Relaxed structures: CsPbSnCl5

In CsPbSnCl5, every Cl atom was replaced by Br or I. Each began in the structure of CsPbSnCl5, and the atoms and the lattice relaxed within its symmetry.

CsPbSnBr5 (Fmmm), held on the lattice of CsPbSnCl5, relaxed in PBE (GPAW):
{"group": "Fmmm", "cell": {"a": 11.558, "b": 11.621, "c": 15.521}, "sites": [["Br", "8e", 0.25, 0.25, 0], ["Br", "16m", 0, 0.1536, 0.3696], ["Br", "16n", 0.1577, 0, 0.1279], ["Cs", "8f", 0.25, 0.25, 0.25], ["Pb", "8h", 0, 0.1643, 0], ["Sn", "8g", 0.1635, 0, 0.5]]}
